Relaxed structures: Cd2Zr2P3Cl3

A uniaxial stress strained Cd2Zr2P3Cl3 along [001]. Positive strain is tensile. Indices refer to the conventional cell of the ordered crystal (C2/m). The atoms and the rest of the lattice relaxed, so that the only stress is the imposed one.

Cd2Zr2P3Cl3 (C2/m), +1% uniaxial strain along [001], relaxed in PBE+D3(BJ):
{"group": "C2/m", "cell": {"a": 17.699, "b": 3.74, "c": 6.83, "beta": 95.87}, "sites": [["Cd", "4i", 0.1024, 0.5, 0.1329], ["Cl", "2d", 0, 0.5, 0.5], ["Cl", "4i", 0.1568, 0, 0.405], ["P", "2a", 0, 0, 0], ["P", "4i", 0.1855, 0.5, 0.8495], ["Zr", "4i", 0.0989, 0, 0.7381]]}

Cd2Zr2P3Cl3 (C2/m), +2% uniaxial strain along [001], relaxed in PBE+D3(BJ):
{"group": "C2/m", "cell": {"a": 17.594, "b": 3.73, "c": 6.898, "beta": 95.96}, "sites": [["Cd", "4i", 0.1037, 0.5, 0.1322], ["Cl", "2d", 0, 0.5, 0.5], ["Cl", "4i", 0.1565, 0, 0.4058], ["P", "2a", 0, 0, 0], ["P", "4i", 0.1859, 0.5, 0.8484], ["Zr", "4i", 0.0984, 0, 0.7377]]}

Cd2Zr2P3Cl3 (C2/m), +3% uniaxial strain along [001], relaxed in PBE+D3(BJ):
{"group": "C2/m", "cell": {"a": 17.482, "b": 3.722, "c": 6.965, "beta": 96.05}, "sites": [["Cd", "4i", 0.105, 0.5, 0.1315], ["Cl", "2d", 0, 0.5, 0.5], ["Cl", "4i", 0.1563, 0, 0.4066], ["P", "2a", 0, 0, 0], ["P", "4i", 0.1863, 0.5, 0.8473], ["Zr", "4i", 0.098, 0, 0.7374]]}

Cd2Zr2P3Cl3 (C2/m), +3% uniaxial strain along [001], other dimensions held, relaxed in PBE+D3(BJ):
{"group": "C2/m", "cell": {"a": 17.81, "b": 3.75, "c": 6.965, "beta": 95.95}, "sites": [["Cd", "4i", 0.1023, 0.5, 0.132], ["Cl", "2d", 0, 0.5, 0.5], ["Cl", "4i", 0.1541, 0, 0.4065], ["P", "2a", 0, 0, 0], ["P", "4i", 0.1832, 0.5, 0.8494], ["Zr", "4i", 0.0974, 0, 0.738]]}
